Ti4AlN4 (I4/m)

This crystal was derived from Ti4VN4 (I4/m) by replacing V by Al.

Method
r2SCAN: meta-GGA DFT (our DFT code), gave the structure
PBEsol: plane-wave DFT (our DFT code), relaxed for itself
RPA@r2SCAN: random-phase approximation (VASP), at the r2SCAN geometry

Computing times, on virtual CPUs of a shared Intel Xeon server
Method | k-points | One run
r2SCAN (our DFT code) | 9×9×9 | 70 s on 1 CPU
PBEsol (our DFT code) | 9×9×9 | 60 s on 1 CPU
r2SCAN+rVV10 (our DFT code) | 9×9×9 | 2.2 min on 1 CPU
RPA@r2SCAN (VASP) | n/a | not given
PBEsol+DMFT (w2dynamics) | 10×10×10 | not given
One run is the wall time to compute the 9-atom cell from scratch, at fixed geometry with those k-points, plus any analysis of its bands, orbitals and charges, which differs between methods. The RPA's time for a cell covers about twenty starts of its program, on the primitive cell and several k-meshes, which count as one run. DMFT's k-points and times are for primitive cells, which can have fewer atoms, and one run covers its bands and all the iterations of its loop.

The RPA's numerical error is about 5 meV per atom in a crystal with a clear gap and 15 in one without, or at times three times that, so it doesn't resolve smaller differences. The density of states is a broadened average over interpolated bands, and can be 20% or more from the value at the Fermi level itself.

Structure
data_Ti4AlN4
_symmetry_space_group_name_H-M 'I4/m'
_symmetry_Int_Tables_number 87
_cell_length_a 6.632
_cell_length_b 6.632
_cell_length_c 4.204
_cell_angle_alpha 90
_cell_angle_beta 90
_cell_angle_gamma 90
loop_
_atom_site_label
_atom_site_fract_x
_atom_site_fract_y
_atom_site_fract_z
N1 0.2892 0.0971 0
Ti1 0.1898 0.3966 0
Al1 0 0 0

Stability
At 0 K, PBEsol finds no imaginary vibration at the zone centre.

Properties
Property | Method and value
Formation energy (eV/atom) | r2SCAN gives −1.569, PBEsol gives −1.567, RPA@r2SCAN gives −1.421
Volume per atom (Å³) | r2SCAN gives 10.27, PBEsol gives 10.11
Bulk modulus (GPa) | r2SCAN gives 235, PBEsol gives 236
Density of states at E_F (states/eV per atom) | r2SCAN gives 0.42, PBEsol gives 0.43
Shear modulus (GPa) | r2SCAN gives 133, PBEsol gives 136
Debye temperature from elasticity (K) | r2SCAN gives 792, PBEsol gives 797

It has no band gap in r2SCAN, and the states at the Fermi level are mainly Ti d. The tight-binding model GFN1-xTB disagrees on the shear modulus, giving 90 GPa. Dynamical mean-field theory (PBEsol+DMFT in w2dynamics; U = 4.6 eV and J = 0.57 eV on Ti d; a static U of 6 eV on N p) describes the paramagnet at 600 K. Such results depend on U and J, and some true Mott insulators stay metals. The paramagnet is a Fermi liquid. It has a mass enhancement of 1.2 and no large unscreened d moment.